Relaxed structures: La3GaBr3

In La3GaBr3, one Br atom in 12 was replaced by S or Cl. All runs used one cell of 28 atoms, in which the atoms and the lattice relaxed.

S substituting for Br in La3GaBr3 (Pm-3m), 1 in 12, relaxed in PBE (VASP):
{"group": "I4/mmm", "cell": {"a": 12.234, "c": 12.302}, "sites": [["Br", "2b", 0, 0, 0.5], ["Br", "4c", 0, 0.5, 0], ["Br", "16n", 0, 0.2517, 0.2507], ["Ga", "8h", 0.2498, 0.2498, 0.5], ["La", "8f", 0.25, 0.25, 0.25], ["La", "8i", 0, 0.2367, 0], ["La", "8j", 0, 0.2516, 0.5], ["S", "2a", 0, 0, 0]]}

Cl substituting for Br in La3GaBr3 (Pm-3m), 1 in 12, relaxed in PBE (VASP):
{"group": "I4/mmm", "cell": {"a": 12.245, "c": 12.288}, "sites": [["Br", "2b", 0, 0, 0.5], ["Br", "4c", 0, 0.5, 0], ["Br", "16n", 0, 0.2491, 0.2499], ["Cl", "2a", 0, 0, 0], ["Ga", "8h", 0.2497, 0.2497, 0], ["La", "8f", 0.25, 0.25, 0.25], ["La", "8i", 0, 0.2454, 0], ["La", "8j", 0, 0.2507, 0.5]]}

Cl substituting for Br in La3GaBr3 (Pm-3m), 1 in 12, relaxed in r2SCAN (VASP):
{"group": "I4/mmm", "cell": {"a": 12.226, "c": 12.27}, "sites": [["Br", "2b", 0, 0, 0.5], ["Br", "4c", 0, 0.5, 0], ["Br", "16n", 0, 0.2491, 0.2499], ["Cl", "2a", 0, 0, 0], ["Ga", "8h", 0.2497, 0.2497, 0], ["La", "8f", 0.25, 0.25, 0.25], ["La", "8i", 0, 0.2454, 0], ["La", "8j", 0, 0.2506, 0.5]]}
